Relaxed structures: Nb3Ni4

Biaxial strain was applied to Nb3Ni4 in the (110) plane. Positive strain is tensile. The atoms and the rest of the lattice relaxed, so that the only stress is the imposed one.

Nb3Ni4 (I4/mmm), -1.5% biaxial strain in the (110) plane, relaxed in r2SCAN (VASP):
{"group": "Fmmm", "cell": {"a": 4.395, "b": 4.522, "c": 19.082}, "sites": [["Nb", "4a", 0, 0, 0], ["Nb", "8i", 0, 0, 0.2976], ["Ni", "8i", 0, 0, 0.1356], ["Ni", "8i", 0, 0, 0.4323]]}

Nb3Ni4 (I4/mmm), -1.5% biaxial strain in the (110) plane, relaxed in PBEsol (VASP):
{"group": "Fmmm", "cell": {"a": 4.369, "b": 4.495, "c": 18.972}, "sites": [["Nb", "4a", 0, 0, 0], ["Nb", "8i", 0, 0, 0.2974], ["Ni", "8i", 0, 0, 0.1358], ["Ni", "8i", 0, 0, 0.4321]]}

Nb3Ni4 (I4/mmm), -0.75% biaxial strain in the (110) plane, relaxed in r2SCAN (VASP):
{"group": "Fmmm", "cell": {"a": 4.428, "b": 4.491, "c": 19.227}, "sites": [["Nb", "4a", 0, 0, 0], ["Nb", "8i", 0, 0, 0.2978], ["Ni", "8i", 0, 0, 0.1355], ["Ni", "8i", 0, 0, 0.4324]]}

Nb3Ni4 (I4/mmm), -0.75% biaxial strain in the (110) plane, relaxed in PBEsol (VASP):
{"group": "Fmmm", "cell": {"a": 4.402, "b": 4.464, "c": 19.116}, "sites": [["Nb", "4a", 0, 0, 0], ["Nb", "8i", 0, 0, 0.2975], ["Ni", "8i", 0, 0, 0.1356], ["Ni", "8i", 0, 0, 0.4322]]}

Nb3Ni4 (I4/mmm), +0.75% biaxial strain in the (110) plane, relaxed in r2SCAN (VASP):
{"group": "Fmmm", "cell": {"a": 4.433, "b": 4.495, "c": 19.518}, "sites": [["Nb", "4a", 0, 0, 0], ["Nb", "8i", 0, 0, 0.298], ["Ni", "8i", 0, 0, 0.1353], ["Ni", "8i", 0, 0, 0.4326]]}

Nb3Ni4 (I4/mmm), +0.75% biaxial strain in the (110) plane, relaxed in PBEsol (VASP):
{"group": "Fmmm", "cell": {"a": 4.408, "b": 4.469, "c": 19.405}, "sites": [["Nb", "4a", 0, 0, 0], ["Nb", "8i", 0, 0, 0.2978], ["Ni", "8i", 0, 0, 0.1354], ["Ni", "8i", 0, 0, 0.4323]]}

Nb3Ni4 (I4/mmm), +1.5% biaxial strain in the (110) plane, relaxed in r2SCAN (VASP):
{"group": "Fmmm", "cell": {"a": 4.406, "b": 4.528, "c": 19.663}, "sites": [["Nb", "4a", 0, 0, 0], ["Nb", "8i", 0, 0, 0.298], ["Ni", "8i", 0, 0, 0.1352], ["Ni", "8i", 0, 0, 0.4327]]}

Nb3Ni4 (I4/mmm), +1.5% biaxial strain in the (110) plane, relaxed in PBEsol (VASP):
{"group": "Fmmm", "cell": {"a": 4.381, "b": 4.502, "c": 19.55}, "sites": [["Nb", "4a", 0, 0, 0], ["Nb", "8i", 0, 0, 0.2979], ["Ni", "8i", 0, 0, 0.1352], ["Ni", "8i", 0, 0, 0.4324]]}

Nb3Ni4 (I4/mmm), +1.5% biaxial strain in the (110) plane, other dimensions held, relaxed in r2SCAN (VASP):
{"group": "Fmmm", "cell": {"a": 4.462, "b": 4.528, "c": 19.663}, "sites": [["Nb", "4a", 0, 0, 0], ["Nb", "8i", 0, 0, 0.298], ["Ni", "8i", 0, 0, 0.1354], ["Ni", "8i", 0, 0, 0.4329]]}

Nb3Ni4 (I4/mmm), +1.5% biaxial strain in the (110) plane, other dimensions held, relaxed in PBEsol (VASP):
{"group": "Fmmm", "cell": {"a": 4.435, "b": 4.502, "c": 19.55}, "sites": [["Nb", "4a", 0, 0, 0], ["Nb", "8i", 0, 0, 0.2979], ["Ni", "8i", 0, 0, 0.1355], ["Ni", "8i", 0, 0, 0.4326]]}
